SrRhZn (Pnma)

The starting structure is a calculated one from the Alexandria database (agm002325929).

How was it computed?
r2SCAN: meta-GGA DFT (our DFT code), gave the structure
HSE06: hybrid DFT (our DFT code), at the r2SCAN geometry
PBEsol: plane-wave DFT (our DFT code), relaxed for itself
HSEsol+SOC: hybrid DFT (our DFT code), at the r2SCAN geometry

Computing times, on virtual CPUs of a shared AMD EPYC server
Method | k-points | One run
r2SCAN (our DFT code) | 4×7×4 | 76 s on 1 CPU
r2SCAN (GPAW) | 4×7×4 | not given
PBEsol (our DFT code) | 4×7×4 | 49 s on 1 CPU
r2SCAN+D3(BJ)-ATM (our DFT code) | 4×7×4 | 48 s on 1 CPU
HSE06 (our DFT code) | 4×7×4 | 57 s on 6 CPUs
HSEsol+SOC (our DFT code) | 4×7×4 | 3.4 min on 16 CPUs
One run is the wall time to compute the 12-atom cell from scratch, at fixed geometry with those k-points, plus any analysis of its bands, orbitals and charges, which differs between methods.

HSE06 tends to make a metal's bands too wide and its moments too large, so a GGA is often nearer to measurement. HSEsol+SOC tends to make a metal's bands too wide and its moments too large, so a GGA is often nearer to measurement. HSEsol is HSE06's screened hybrid on PBEsol in place of PBE. The density of states is a broadened average over interpolated bands, and can be 20% or more from the value at the Fermi level itself.

What does the calculation predict?
Property | Method and value
Formation energy (eV/atom) | r2SCAN gives −0.361, PBEsol gives −0.291
Volume per atom (Å³) | r2SCAN gives 21.06, PBEsol gives 20.46
Bulk modulus (GPa) | PBEsol gives 72
Density of states within 0.4 eV of E_F (states/eV per atom) | r2SCAN gives 0.46, HSE06 gives 0.36, PBEsol gives 0.48, HSEsol+SOC gives 0.36
Shear modulus (GPa) | PBEsol gives 29
Debye temperature from elasticity (K) | PBEsol gives 250
Highest phonon at Γ (cm⁻¹) | PBEsol gives 180

It has no band gap in r2SCAN. It has none in HSE06 or HSEsol+SOC either.

What is known of its stability?
At 0 K, PBEsol finds no imaginary vibration at the zone centre.

Where are the atoms?
The crystal is orthorhombic (Pnma). Its primitive cell in extended XYZ format, in Å:
12
Lattice="7.4704 0 0 0 4.5171 0 0 0 7.49" pbc="T T T"
Zn 5.035 1.129 0.669
Zn 2.436 3.388 6.821
Zn 6.171 3.388 4.414
Zn 1.299 1.129 3.076
Sr 3.809 1.129 5.18
Sr 3.661 3.388 2.31
Sr 7.397 3.388 1.435
Sr 0.074 1.129 6.055
Rh 6.138 1.129 3.097
Rh 1.332 3.388 4.393
Rh 5.067 3.388 6.842
Rh 2.403 1.129 0.648